HfPdNi (I4mm)

The starting structure is a calculated one from the Alexandria database (agm001835841).

How was it computed?
VASP relaxed the cell in r2SCAN, with PBE PAW potentials (Ni, Pd, Hf_pv), a 450 eV cutoff, Gaussian smearing of 0.1 eV. A copy was also relaxed with PBEsol (VASP) and the machine-learned potential PET-OMat-S.

Computing times, on virtual CPUs of a shared Intel Xeon server
Method | k-points | One run
r2SCAN (VASP) | 11×11×11 | not given
r2SCAN (GPAW) | 11×11×11 | 4.2 min on 8 CPUs
PBEsol (VASP) | 11×11×11 | not given
mBEEF (VASP) | 11×11×11 | not given
PET-OMat-S | n/a | under 1 s on 1 CPU
One run is the wall time to compute the 3-atom cell from scratch, at fixed geometry with those k-points, plus any analysis of its bands, orbitals and charges, which differs between methods.

The properties listed below are for a state with no moment on Ni. The Fermi velocity is from interpolated bands, which at times puts it 10 to 20% too low. The density of states is a broadened average over interpolated bands, and can be 20% or more from the value at the Fermi level itself.

Where are the atoms?
The crystal is tetragonal (I4mm). Its primitive cell in POSCAR format:
HfPdNi
1.0
0 -3.2882 0
-3.2882 0 0
1.6441 -1.6441 -4.2546
Ni Pd Hf
1 1 1
Direct
0.3479 0.6521 0.3041
0.6742 0.3258 0.6516
0.9995 0.0005 0.0009

What does the calculation predict?
Property | r2SCAN | PBEsol | PET-OMat-S
Formation energy (eV/atom) | −0.599 | −0.610 | −0.614
Volume per atom (Å³) | 15.33 | 15.05 | 15.66
Bulk modulus (GPa) | n/a | 177 | 154
Density of states at E_F (states/eV per atom) | 0.67 | 0.70 | n/a
Mean Fermi velocity (10⁵ m/s) | 3.7 | 3.6 | n/a

It has no band gap in r2SCAN.

What is known of its stability?
At 0 K, PET-OMat-S finds no imaginary vibration in a supercell of 24 atoms.